Magnetic moments of TiMoCo (Amm2)

The starting structure is that of TiCrMn (Amm2), with Mn replaced by Co, and Cr replaced by Mo.

VASP relaxed the atoms and the lattice in PBE, with PBE PAW potentials (Ti_pv, Co, Mo_pv), a 520 eV cutoff, Gaussian smearing of 0.1 eV and 3×6×6 k-points along the computed cell's own vectors. The spins are collinear and spin–orbit coupling is left out, so no moment has an orbital part. An atom's moment is the part within a sphere round it, so the atoms' moments needn't add up to the cell's. In a test, a search of spin orders like the one below ended with antiparallel spins for three in four known antiferromagnets, and with parallel ones for seven in eight ferromagnets.

Computing times, on virtual CPUs of a shared Intel Xeon server
Method | k-points | Work | Runs | Total CPU time
PBE (VASP) | 3×6×6 | 1 cell of 12 atoms, relaxed | 7 | 11 h
A total includes any relaxation, mostly from another method's geometry, and further runs for band edges, spin states, other properties or references, whose cells and meshes can differ.

The PBE formation energy is against the pure elements, each relaxed by the same method, and has no fitted corrections. In a test on known compounds, such values lay typically 0.05 eV per atom from measured enthalpies, and over 0.18 in one case of ten. It doesn't show whether the crystal is stable against other compounds.

The crystal is orthorhombic, Amm2 (No. 38), with a = 8.007 Å, b = 5.007 Å, c = 8.719 Å. These and the sites are of the conventional cell, and the computed one has 12 atoms.

Element | Site | Position | Spin moment in PBE (μB)
Ti | 4c | 0.1961, 0, 0.6634 | 0.01
Ti | 4c | 0.3226, 0, 0.3378 | 0.27
Co | 2a | 0, 0, 0.1647 | 0.19
Co | 4e | 1/2, 0.2637, 0.0924 | 0.02
Co | 2b | 1/2, 0, 0.8253 | 0.09
Mo | 4c | 0.2667, 0, 0.0052 | 0.02
Mo | 4d | 0, 0.2443, 0.4061 | 0.01

Net spin moment of the 12-atom cell: PBE gives 1.09 μB
Formation energy: PBE gives −0.111 eV/atom
Volume: PBE gives 14.57 Å³ per atom

In PBE the state given has parallel spins, and no gap or one of under 0.1 eV. Its spins started with sizes of 2.5 μB on Co. The crystal was first relaxed from a start with parallel spins, and two other patterns of signs were then tried at that geometry. The first state is the one given. The nearest other had antiparallel spins that cancel, and lay 1 meV per atom of Co above it. So small a difference leaves the true order open. The relaxation kept the symmetry of the atoms and their starting spins. Any distortions of under 0.02 Å were then averaged out.